Relaxed structures: HfCu8In3

In HfCu8In3, one In atom in 9 (next to 12 Cu, 3 Hf and 1 In) was replaced by Zn, Ag or Sn. All runs used one cell of 36 atoms, in which the atoms and the lattice relaxed.

HfCu8In3 (Cm), relaxed in r2SCAN:
{"group": "Cm", "cell": {"a": 8.6, "b": 4.967, "c": 8.639, "beta": 109.37}, "sites": [["Cu", "2a", 0.0625, 0.5, 0.187], ["Cu", "2a", 0.0628, 0, 0.6901], ["Cu", "2a", 0.3126, 0.5, 0.4384], ["Cu", "2a", 0.3131, 0, 0.9393], ["Cu", "4b", 0.3123, 0.2503, 0.1871], ["Cu", "4b", 0.3137, 0.2508, 0.6902], ["Hf", "2a", 0.0005, 0, 0.0008], ["In", "2a", 0.001, 0.5, 0.5031], ["In", "2a", 0.1244, 0, 0.3736], ["In", "2a", 0.1255, 0.5, 0.8766]]}

HfCu8In3 (Cm), relaxed in PBEsol:
{"group": "Cm", "cell": {"a": 8.559, "b": 4.943, "c": 8.598, "beta": 109.36}, "sites": [["Cu", "2a", 0.0625, 0.5, 0.1869], ["Cu", "2a", 0.0629, 0, 0.6902], ["Cu", "2a", 0.3126, 0.5, 0.4384], ["Cu", "2a", 0.313, 0, 0.9393], ["Cu", "4b", 0.3123, 0.2503, 0.187], ["Cu", "4b", 0.3137, 0.2507, 0.6904], ["Hf", "2a", 0.0005, 0, 0.0007], ["In", "2a", 0.0011, 0.5, 0.503], ["In", "2a", 0.1243, 0, 0.3733], ["In", "2a", 0.1256, 0.5, 0.8769]]}

HfCu8In3 (Cm), relaxed in HSE06:
{"group": "Cm", "cell": {"a": 8.677, "b": 5.015, "c": 8.731, "beta": 109.34}, "sites": [["Cu", "2a", 0.1869, 0.5, 0.0606], ["Cu", "2a", 0.1875, 0, 0.5617], ["Cu", "2a", 0.4373, 0.5, 0.3101], ["Cu", "2a", 0.4376, 0, 0.8128], ["Cu", "4b", 0.1865, 0.2492, 0.31], ["Cu", "4b", 0.1874, 0.25, 0.8126], ["Hf", "2a", 0.4992, 0.5, 0.9993], ["In", "2a", 0.3743, 0, 0.1227], ["In", "2a", 0.3761, 0.5, 0.6277], ["In", "2a", 0.4987, 0, 0.4963]]}

Zn substituting for In (next to 12 Cu, 3 Hf and 1 In) in HfCu8In3 (Cm), 1 in 9, relaxed in r2SCAN:
36
Lattice="-7.4172 -4.2823 0.0029 -0.0009 -8.5629 0.0015 2.47 1.426 8.1323" pbc="T T T"
Cu -6.186 -10.711 1.521
Cu -3.715 -10.698 1.519
Cu -2.481 -8.564 1.52
Cu -6.19 -6.428 1.5
Cu -3.708 -6.415 1.519
Cu -1.234 -6.43 1.518
Cu -4.938 -4.285 1.519
Cu -0.002 -4.27 1.499
Cu -1.227 -2.147 1.499
In -4.945 -8.554 3.022
In -2.482 -4.287 3.021
In 0.009 -0.005 3.019
Cu -2.481 -7.133 3.572
Cu -4.946 -2.863 3.572
Cu 0.006 -2.851 3.564
In -2.475 -9.989 4.098
In 0 -5.711 4.096
In -4.943 -5.708 4.199
Cu -4.949 -10.001 5.62
Cu -3.721 -7.832 5.631
Cu -1.248 -7.848 5.618
Cu -2.491 -5.71 5.629
Cu -3.719 -3.583 5.629
Cu -1.229 -3.564 5.614
Cu 1.242 -3.552 5.625
Cu 0.017 -1.43 5.625
Cu 1.246 0.694 5.628
Zn -4.947 -5.71 7.151
In -0.002 -5.71 7.154
In -2.474 -1.428 7.154
Cu -4.949 -8.558 7.637
Cu -2.482 -4.287 7.635
Cu 0.003 -0.006 7.634
Hf -2.557 -7.089 8.109
Hf -4.946 -2.951 8.109
Hf 0.078 -2.809 8.107

Zn substituting for In (next to 12 Cu, 3 Hf and 1 In) in HfCu8In3 (Cm), 1 in 9, relaxed in PBEsol:
36
Lattice="-7.3822 -4.2621 0.0046 -0.0001 -8.5241 0.0023 2.4569 1.4185 8.0913" pbc="T T T"
Cu -6.157 -10.662 1.515
Cu -3.698 -10.649 1.513
Cu -2.469 -8.525 1.513
Cu -6.162 -6.399 1.492
Cu -3.691 -6.387 1.513
Cu -1.229 -6.402 1.51
Cu -4.916 -4.265 1.513
Cu -0.002 -4.251 1.492
Cu -1.222 -2.138 1.492
In -4.922 -8.514 3.007
In -2.471 -4.268 3.005
In 0.009 -0.006 3.003
Cu 0.006 -2.838 3.546
Cu -2.468 -7.101 3.556
Cu -4.923 -2.849 3.556
In -2.463 -9.944 4.077
In 0 -5.685 4.075
In -4.92 -5.682 4.18
Cu -4.926 -9.954 5.594
Cu -3.703 -7.797 5.605
Cu -1.241 -7.813 5.592
Cu -2.478 -5.685 5.602
Cu -3.701 -3.566 5.602
Cu -1.225 -3.549 5.586
Cu 1.235 -3.537 5.597
Cu 0.015 -1.424 5.597
Cu 1.239 0.692 5.6
In -2.464 -9.946 7.123
Zn -4.926 -5.685 7.124
In -0.003 -5.685 7.121
Cu -4.926 -8.518 7.601
Cu -2.471 -4.268 7.598
Cu 0.003 -0.007 7.596
Hf -2.543 -7.059 8.069
Hf -4.924 -2.935 8.069
Hf 0.073 -2.799 8.066

Zn substituting for In (next to 12 Cu, 3 Hf and 1 In) in HfCu8In3 (Cm), 1 in 9, relaxed in HSE06:
36
Lattice="-7.4884 -4.3234 0.0057 -0.0003 -8.6463 0.0028 2.4915 1.4384 8.2179" pbc="T T T"
Cu -6.248 -10.816 1.542
Cu -3.75 -10.802 1.539
Cu -2.507 -8.649 1.54
Cu -6.25 -6.49 1.52
Cu -3.745 -6.478 1.537
Cu -1.246 -6.493 1.536
Cu -4.986 -4.327 1.537
Cu -0.002 -4.315 1.523
Cu -1.242 -2.168 1.523
In -4.993 -8.638 3.047
In -2.504 -4.327 3.045
In 0.007 -0.005 3.042
Cu -2.506 -7.202 3.612
Cu -4.995 -2.893 3.612
Cu 0.008 -2.877 3.603
In -2.499 -10.085 4.149
In 0 -5.768 4.146
In -4.99 -5.763 4.247
Cu -4.998 -10.1 5.684
Cu -3.757 -7.911 5.69
Cu -1.262 -7.924 5.681
Cu -2.512 -5.766 5.687
Cu -3.753 -3.616 5.687
Cu -1.241 -3.599 5.673
Cu 1.252 -3.59 5.683
Cu 0.013 -1.444 5.683
Cu 1.255 0.702 5.685
In -2.501 -10.088 7.241
Zn -4.998 -5.768 7.226
In -0.002 -5.768 7.239
Cu -4.998 -8.642 7.723
Cu -2.506 -4.329 7.717
Cu 0.001 -0.007 7.717
Hf -2.589 -7.156 8.196
Hf -4.996 -2.987 8.196
Hf 0.079 -2.837 8.192

Ag substituting for In (next to 12 Cu, 3 Hf and 1 In) in HfCu8In3 (Cm), 1 in 9, relaxed in r2SCAN:
36
Lattice="-7.4298 -4.2896 0.0002 -0.0022 -8.5755 0.0001 2.4764 1.4298 8.1364" pbc="T T T"
Cu -6.196 -10.728 1.52
Cu -3.724 -10.711 1.519
Cu -2.486 -8.575 1.52
Cu -6.196 -6.435 1.507
Cu -3.711 -6.423 1.519
Cu -1.235 -6.443 1.519
Cu -4.942 -4.29 1.519
Cu -0.003 -4.281 1.507
Cu -1.233 -2.149 1.507
In -4.954 -8.56 3.013
In -2.49 -4.296 3.016
In 0.015 -0.007 3.013
Cu -2.485 -7.142 3.574
Cu -4.952 -2.868 3.574
Cu 0.005 -2.855 3.569
In -2.479 -10.002 4.093
In 0.001 -5.719 4.093
In -4.953 -5.717 4.234
Cu -4.957 -10.02 5.615
Cu -3.722 -7.861 5.623
Cu -1.253 -7.855 5.615
Cu -2.478 -5.713 5.624
Cu -3.711 -3.576 5.624
Cu -1.226 -3.566 5.615
Cu 1.24 -3.573 5.621
Cu 0.001 -1.426 5.621
Cu 1.236 0.71 5.623
In -2.48 -10.004 7.163
Ag -4.958 -5.72 7.159
In -0.001 -5.719 7.163
Cu -4.956 -8.593 7.636
Cu -0.017 -8.569 7.636
Cu -2.466 -4.282 7.637
Hf -2.567 -7.095 8.102
Hf -4.953 -2.963 8.102
Hf 0.084 -2.809 8.105

Ag substituting for In (next to 12 Cu, 3 Hf and 1 In) in HfCu8In3 (Cm), 1 in 9, relaxed in PBEsol:
36
Lattice="-7.3942 -4.2691 -0.0001 -0.002 -8.5346 -0.0001 2.4648 1.4231 8.0983" pbc="T T T"
Cu -6.166 -10.676 1.512
Cu -3.706 -10.659 1.511
Cu -2.473 -8.534 1.512
Cu -6.167 -6.405 1.498
Cu -3.693 -6.392 1.513
Cu -1.229 -6.412 1.511
Cu -4.919 -4.269 1.513
Cu -0.003 -4.26 1.496
Cu -1.227 -2.139 1.496
In -4.93 -8.518 2.997
In -2.478 -4.275 3
In 0.016 -0.009 2.997
Cu -2.472 -7.109 3.557
Cu -4.929 -2.853 3.557
Cu 0.004 -2.842 3.551
In -2.467 -9.955 4.074
In 0.001 -5.691 4.074
In -4.929 -5.69 4.214
Cu -4.933 -9.971 5.589
Cu -3.704 -7.822 5.598
Cu -1.246 -7.819 5.589
Cu -2.467 -5.686 5.599
Cu -3.694 -3.56 5.599
Cu 1.234 -3.555 5.596
Cu -1.221 -3.55 5.589
Cu 0.002 -1.42 5.596
Cu 1.232 0.706 5.598
In -2.468 -9.956 7.13
Ag -4.933 -5.693 7.127
In -0.001 -5.691 7.13
Cu -4.932 -8.549 7.599
Cu -0.014 -8.529 7.6
Cu -2.455 -4.262 7.602
Hf -2.551 -7.063 8.063
Hf -4.929 -2.945 8.063
Hf 0.081 -2.798 8.066

Ag substituting for In (next to 12 Cu, 3 Hf and 1 In) in HfCu8In3 (Cm), 1 in 9, relaxed in HSE06:
36
Lattice="-7.5018 -4.3312 -0.0008 -0.003 -8.657 -0.0004 2.5012 1.4441 8.2217" pbc="T T T"
Cu -6.259 -10.831 1.536
Cu -3.76 -10.812 1.536
Cu -2.512 -8.658 1.537
Cu -6.256 -6.497 1.52
Cu -3.748 -6.483 1.535
Cu -1.246 -6.503 1.536
Cu -4.99 -4.332 1.535
Cu -0.003 -4.322 1.523
Cu -1.246 -2.169 1.523
In -5.003 -8.643 3.031
In -2.512 -4.335 3.035
In 0.014 -0.008 3.032
Cu -2.513 -7.207 3.613
Cu -5 -2.9 3.613
Cu 0.007 -2.881 3.607
In -2.505 -10.096 4.141
In 0.001 -5.775 4.141
In -4.998 -5.771 4.293
Cu -5.005 -10.117 5.671
Cu -3.759 -7.938 5.68
Cu -1.267 -7.929 5.672
Cu -2.5 -5.765 5.681
Cu -3.744 -3.61 5.681
Cu -1.236 -3.599 5.673
Cu 1.253 -3.608 5.677
Cu 0.001 -1.438 5.677
Cu 1.247 0.717 5.681
In -2.505 -10.098 7.245
Ag -5.006 -5.775 7.237
In 0 -5.774 7.246
Cu -5.004 -8.677 7.716
Cu -0.02 -8.649 7.716
Cu -2.486 -4.32 7.717
Hf -2.602 -7.155 8.179
Hf -4.999 -3.004 8.179
Hf 0.095 -2.83 8.183

Sn substituting for In (next to 12 Cu, 3 Hf and 1 In) in HfCu8In3 (Cm), 1 in 9, relaxed in r2SCAN:
36
Lattice="-7.4434 -4.2975 -0.0007 0.0053 -8.6041 -0.0003 2.4817 1.4328 8.1663" pbc="T T T"
Hf -4.954 -8.607 0.014
Hf 0.002 -8.597 0.015
Hf -2.491 -4.307 0.018
Cu -6.197 -10.753 1.525
Cu -2.477 -8.6 1.526
Cu -3.718 -6.455 1.524
Cu -1.242 -6.452 1.524
Cu -6.199 -6.448 1.539
Cu -4.965 -4.296 1.524
Cu 0.002 -4.306 1.54
Cu -3.724 -2.153 1.524
Cu -1.243 -2.148 1.54
In -4.956 -8.603 3.052
In 0.005 -8.601 3.052
In -2.479 -4.3 3.054
Cu -4.956 -11.466 3.577
Cu -2.474 -7.169 3.577
Cu 0 -2.869 3.581
In -4.96 -5.733 4.093
In 0.003 -5.736 4.108
In -2.481 -1.433 4.108
Cu -4.954 -10.036 5.637
Cu -3.706 -7.889 5.628
Cu -1.235 -7.883 5.638
Cu 1.248 -7.875 5.628
Cu -2.47 -5.739 5.628
Cu -3.721 -3.573 5.628
Cu -1.235 -3.582 5.64
Cu 1.237 -3.588 5.629
Cu -0.004 -1.438 5.629
In 0.004 -5.735 7.148
In -2.479 -1.432 7.148
Sn -4.96 -5.733 7.173
Cu -4.958 -8.609 7.672
Cu -0.001 -8.599 7.672
Cu -2.474 -4.297 7.671

Sn substituting for In (next to 12 Cu, 3 Hf and 1 In) in HfCu8In3 (Cm), 1 in 9, relaxed in PBEsol:
36
Lattice="-7.4086 -4.2774 -0.0007 0.005 -8.5633 -0.0004 2.4701 1.4261 8.1278" pbc="T T T"
Hf -4.93 -8.568 0.014
Hf 0.002 -8.554 0.015
Hf -2.481 -4.288 0.018
Cu -6.168 -10.702 1.516
Cu -2.466 -8.559 1.517
Cu -6.17 -6.418 1.532
Cu -3.701 -6.424 1.515
Cu -1.237 -6.421 1.514
Cu -4.941 -4.276 1.515
Cu 0.002 -4.286 1.534
Cu -3.707 -2.143 1.514
Cu -1.238 -2.138 1.534
In -4.933 -8.562 3.036
In 0.005 -8.56 3.037
In -2.467 -4.28 3.038
Cu -4.932 -11.411 3.56
Cu -2.462 -7.135 3.56
Cu 0 -2.855 3.566
In -4.937 -5.706 4.074
In 0.003 -5.709 4.086
In -2.469 -1.426 4.086
Cu -4.931 -9.988 5.612
Cu -3.689 -7.852 5.602
Cu -1.229 -7.846 5.612
Cu 1.242 -7.838 5.602
Cu -2.459 -5.712 5.602
Cu -3.704 -3.557 5.602
Cu -1.23 -3.566 5.615
Cu 1.231 -3.571 5.604
Cu -0.004 -1.431 5.604
Sn -4.938 -5.706 7.144
In 0.004 -5.708 7.115
In -2.468 -1.425 7.115
Cu -4.934 -8.565 7.635
Cu 0.002 -8.56 7.635
Cu -2.465 -4.279 7.634

Sn substituting for In (next to 12 Cu, 3 Hf and 1 In) in HfCu8In3 (Cm), 1 in 9, relaxed in HSE06:
36
Lattice="-7.5078 -4.3346 -0.0009 0.0084 -8.6838 -0.0005 2.5034 1.4453 8.2577" pbc="T T T"
Hf -4.993 -8.689 0.017
Hf 0.003 -8.673 0.018
Hf -2.518 -4.35 0.022
Cu -6.249 -10.849 1.542
Cu -2.496 -8.681 1.543
Cu -3.752 -6.514 1.542
Cu -1.251 -6.51 1.539
Cu -5.009 -4.337 1.542
Cu -3.755 -2.173 1.539
Cu -6.251 -6.505 1.561
Cu 0.003 -4.348 1.563
Cu -1.256 -2.167 1.563
In -4.996 -8.68 3.078
In 0.009 -8.681 3.079
In -2.5 -4.34 3.08
Cu -4.995 -11.57 3.614
Cu -2.493 -7.235 3.615
Cu 0.002 -2.895 3.623
In -5.002 -5.784 4.151
In 0.006 -5.788 4.154
In -2.501 -1.445 4.154
Cu -4.992 -10.126 5.698
Cu -3.733 -7.961 5.688
Cu -1.241 -7.954 5.698
Cu 1.263 -7.946 5.688
Cu -2.488 -5.791 5.686
Cu -3.751 -3.603 5.686
Cu -1.244 -3.614 5.703
Cu 1.251 -3.621 5.69
Cu -0.003 -1.451 5.69
In 0.007 -5.787 7.226
In -2.5 -1.445 7.226
Sn -5.003 -5.785 7.267
Cu -4.999 -8.683 7.757
Cu 0.005 -8.681 7.757
Cu -2.5 -4.339 7.756
